Relaxed structures: Ga5AlAs6

In Ga5AlAs6, every Al atom was replaced by B or In. Each began in the structure of Ga5AlAs6, and the atoms and the lattice relaxed within its symmetry.

Ga5AlAs6 (P3m1), relaxed in r2SCAN (VASP):
{"group": "P3m1", "cell": {"a": 4.011, "c": 19.627}, "sites": [["Al", "1a", 0, 0, 0.9997], ["As", "1a", 0, 0, 0.1249], ["As", "1a", 0, 0, 0.625], ["As", "1b", "1/3", "2/3", 0.2918], ["As", "1b", "1/3", "2/3", 0.7916], ["As", "1c", "2/3", "1/3", 0.4584], ["As", "1c", "2/3", "1/3", 0.9585], ["Ga", "1a", 0, 0, 0.5], ["Ga", "1b", "1/3", "2/3", 0.1669], ["Ga", "1b", "1/3", "2/3", 0.6666], ["Ga", "1c", "2/3", "1/3", 0.3333], ["Ga", "1c", "2/3", "1/3", 0.8332]]}

Ga5AlAs6 (P3m1), relaxed in rev-vdW-DF2 (VASP):
{"group": "P3m1", "cell": {"a": 4.042, "c": 19.776}, "sites": [["Al", "1a", 0, 0, 0.9997], ["As", "1a", 0, 0, 0.1248], ["As", "1a", 0, 0, 0.625], ["As", "1b", "1/3", "2/3", 0.2917], ["As", "1b", "1/3", "2/3", 0.7917], ["As", "1c", "2/3", "1/3", 0.4583], ["As", "1c", "2/3", "1/3", 0.9587], ["Ga", "1a", 0, 0, 0.5], ["Ga", "1b", "1/3", "2/3", 0.1668], ["Ga", "1b", "1/3", "2/3", 0.6667], ["Ga", "1c", "2/3", "1/3", 0.3333], ["Ga", "1c", "2/3", "1/3", 0.8334]]}

Ga5AlAs6 (P3m1), relaxed in rSCAN (GPAW):
{"group": "P3m1", "cell": {"a": 4.018, "c": 19.662}, "sites": [["Al", "1a", 0, 0, 0.9997], ["As", "1a", 0, 0, 0.1247], ["As", "1a", 0, 0, 0.625], ["As", "1b", "1/3", "2/3", 0.2917], ["As", "1b", "1/3", "2/3", 0.7917], ["As", "1c", "2/3", "1/3", 0.4583], ["As", "1c", "2/3", "1/3", 0.9588], ["Ga", "1a", 0, 0, 0.5], ["Ga", "1b", "1/3", "2/3", 0.1668], ["Ga", "1b", "1/3", "2/3", 0.6667], ["Ga", "1c", "2/3", "1/3", 0.3333], ["Ga", "1c", "2/3", "1/3", 0.8334]]}

Ga5AlAs6 (P3m1), relaxed in LDA (SIESTA):
{"group": "P3m1", "cell": {"a": 3.994, "c": 19.542}, "sites": [["Al", "1a", 0, 0, 0.9997], ["As", "1a", 0, 0, 0.125], ["As", "1a", 0, 0, 0.625], ["As", "1b", "1/3", "2/3", 0.2919], ["As", "1b", "1/3", "2/3", 0.7915], ["As", "1c", "2/3", "1/3", 0.4584], ["As", "1c", "2/3", "1/3", 0.9585], ["Ga", "1a", 0, 0, 0.5], ["Ga", "1b", "1/3", "2/3", 0.167], ["Ga", "1b", "1/3", "2/3", 0.6665], ["Ga", "1c", "2/3", "1/3", 0.3334], ["Ga", "1c", "2/3", "1/3", 0.8332]]}

Ga5BAs6 (P3m1), relaxed in r2SCAN (VASP):
{"group": "P3m1", "cell": {"a": 3.917, "c": 19.222}, "sites": [["As", "1a", 0, 0, 0.1116], ["As", "1a", 0, 0, 0.627], ["As", "1b", "1/3", "2/3", 0.2833], ["As", "1b", "1/3", "2/3", 0.7987], ["As", "1c", "2/3", "1/3", 0.4551], ["As", "1c", "2/3", "1/3", 0.9709], ["B", "1a", 0, 0, 0.0041], ["Ga", "1a", 0, 0, 0.4999], ["Ga", "1b", "1/3", "2/3", 0.1563], ["Ga", "1b", "1/3", "2/3", 0.6716], ["Ga", "1c", "2/3", "1/3", 0.328], ["Ga", "1c", "2/3", "1/3", 0.8434]]}

Ga5BAs6 (P3m1), relaxed in rev-vdW-DF2 (VASP):
{"group": "P3m1", "cell": {"a": 3.945, "c": 19.37}, "sites": [["As", "1a", 0, 0, 0.1109], ["As", "1a", 0, 0, 0.6271], ["As", "1b", "1/3", "2/3", 0.2828], ["As", "1b", "1/3", "2/3", 0.7992], ["As", "1c", "2/3", "1/3", 0.4549], ["As", "1c", "2/3", "1/3", 0.9716], ["B", "1a", 0, 0, 0.0035], ["Ga", "1a", 0, 0, 0.5], ["Ga", "1b", "1/3", "2/3", 0.1558], ["Ga", "1b", "1/3", "2/3", 0.6722], ["Ga", "1c", "2/3", "1/3", 0.3278], ["Ga", "1c", "2/3", "1/3", 0.8443]]}

Ga5BAs6 (P3m1), relaxed in LDA (SIESTA):
{"group": "P3m1", "cell": {"a": 3.897, "c": 19.144}, "sites": [["As", "1a", 0, 0, 0.1113], ["As", "1a", 0, 0, 0.627], ["As", "1b", "1/3", "2/3", 0.2831], ["As", "1b", "1/3", "2/3", 0.799], ["As", "1c", "2/3", "1/3", 0.455], ["As", "1c", "2/3", "1/3", 0.9713], ["B", "1a", 0, 0, 0.0034], ["Ga", "1a", 0, 0, 0.4999], ["Ga", "1b", "1/3", "2/3", 0.1562], ["Ga", "1b", "1/3", "2/3", 0.6719], ["Ga", "1c", "2/3", "1/3", 0.328], ["Ga", "1c", "2/3", "1/3", 0.8438]]}

Ga5InAs6 (P3m1), relaxed in r2SCAN (VASP):
{"group": "P3m1", "cell": {"a": 4.059, "c": 19.922}, "sites": [["As", "1a", 0, 0, 0.1333], ["As", "1a", 0, 0, 0.6231], ["As", "1b", "1/3", "2/3", 0.2967], ["As", "1b", "1/3", "2/3", 0.7865], ["As", "1c", "2/3", "1/3", 0.4599], ["As", "1c", "2/3", "1/3", 0.9491], ["Ga", "1a", 0, 0, 0.5], ["Ga", "1b", "1/3", "2/3", 0.1735], ["Ga", "1b", "1/3", "2/3", 0.6633], ["Ga", "1c", "2/3", "1/3", 0.3368], ["Ga", "1c", "2/3", "1/3", 0.8266], ["In", "1a", 0, 0, 0.0011]]}

Ga5InAs6 (P3m1), relaxed in rev-vdW-DF2 (VASP):
{"group": "P3m1", "cell": {"a": 4.093, "c": 20.106}, "sites": [["As", "1a", 0, 0, 0.1334], ["As", "1a", 0, 0, 0.6231], ["As", "1b", "1/3", "2/3", 0.2967], ["As", "1b", "1/3", "2/3", 0.7864], ["As", "1c", "2/3", "1/3", 0.4599], ["As", "1c", "2/3", "1/3", 0.949], ["Ga", "1a", 0, 0, 0.4999], ["Ga", "1b", "1/3", "2/3", 0.1736], ["Ga", "1b", "1/3", "2/3", 0.6632], ["Ga", "1c", "2/3", "1/3", 0.3368], ["Ga", "1c", "2/3", "1/3", 0.8263], ["In", "1a", 0, 0, 0.0016]]}

Ga5InAs6 (P3m1), relaxed in rSCAN (GPAW):
{"group": "P3m1", "cell": {"a": 4.065, "c": 19.944}, "sites": [["As", "1a", 0, 0, 0.1329], ["As", "1a", 0, 0, 0.6233], ["As", "1b", "1/3", "2/3", 0.2965], ["As", "1b", "1/3", "2/3", 0.7868], ["As", "1c", "2/3", "1/3", 0.4599], ["As", "1c", "2/3", "1/3", 0.9495], ["Ga", "1a", 0, 0, 0.5], ["Ga", "1b", "1/3", "2/3", 0.1732], ["Ga", "1b", "1/3", "2/3", 0.6635], ["Ga", "1c", "2/3", "1/3", 0.3366], ["Ga", "1c", "2/3", "1/3", 0.8268], ["In", "1a", 0, 0, 0.0009]]}

Ga5InAs6 (P3m1), relaxed in LDA (SIESTA):
{"group": "P3m1", "cell": {"a": 4.041, "c": 19.83}, "sites": [["As", "1a", 0, 0, 0.1332], ["As", "1a", 0, 0, 0.6233], ["As", "1b", "1/3", "2/3", 0.2966], ["As", "1b", "1/3", "2/3", 0.7866], ["As", "1c", "2/3", "1/3", 0.46], ["As", "1c", "2/3", "1/3", 0.9493], ["Ga", "1a", 0, 0, 0.4999], ["Ga", "1b", "1/3", "2/3", 0.1733], ["Ga", "1b", "1/3", "2/3", 0.6633], ["Ga", "1c", "2/3", "1/3", 0.3366], ["Ga", "1c", "2/3", "1/3", 0.8265], ["In", "1a", 0, 0, 0.0014]]}
